Computed properties of Nb3WMo3 (R3m)

The starting structure is that of Mo (Fm-3m), with 3/7 of the Mo replaced by Nb and 1/7 of the Mo replaced by W in one ordered arrangement.

r2SCAN: meta-GGA DFT (VASP), gave the structure
PBEsol: plane-wave DFT (VASP), relaxed for itself
PET-OMAD-S: machine-learned potential, relaxed for itself

Computing times, on virtual CPUs of a shared Intel Xeon server
Method | k-points | One run
r2SCAN (VASP) | 13×13×13 | 2.8 min on 16 CPUs
PBEsol (VASP) | 13×13×13 | 2.9 min on 8 CPUs
PET-OMAD-S | n/a | under 1 s on 1 CPU
One run is the wall time to compute the 7-atom cell from scratch, at fixed geometry with those k-points, plus any analysis of its bands, orbitals and charges, which differs between methods.

The density of states is a broadened average over interpolated bands, and can be 20% or more from the value at the Fermi level itself. The k-mesh alone can make changes of about 3% in the density of states, so its trend here is hardly resolved.

The crystal is trigonal (R3m). Its primitive cell in POSCAR format:
Nb3WMo3
1.0
1.5387 -2.6651 0
1.5387 2.6651 0
-1.5387 0.8884 14.6089
Nb Mo W
3 3 1
Direct
0.5714 0.2857 0.8571
0.7152 0.8576 0.5728
0.8565 0.4282 0.2847
0.0025 0.0013 0.0038
0.1441 0.5721 0.7162
0.4251 0.7126 0.1377
0.2852 0.1426 0.4278

At 0 K, PET-OMAD-S finds no imaginary vibration in a supercell of 28 atoms. In r2SCAN it is unstable against its elements.

Formation energy (eV/atom): r2SCAN gives 0.316, PBEsol gives 0.310, PET-OMAD-S gives 0.332
Volume per atom (Å³): r2SCAN gives 17.12, PBEsol gives 16.69, PET-OMAD-S gives 16.75
Bulk modulus (GPa): PET-OMAD-S gives 208
Density of states at E_F (states/eV per atom): r2SCAN gives 0.76, PBEsol gives 0.84

It has no band gap in r2SCAN, and the states at the Fermi level are mainly Mo d and Nb d.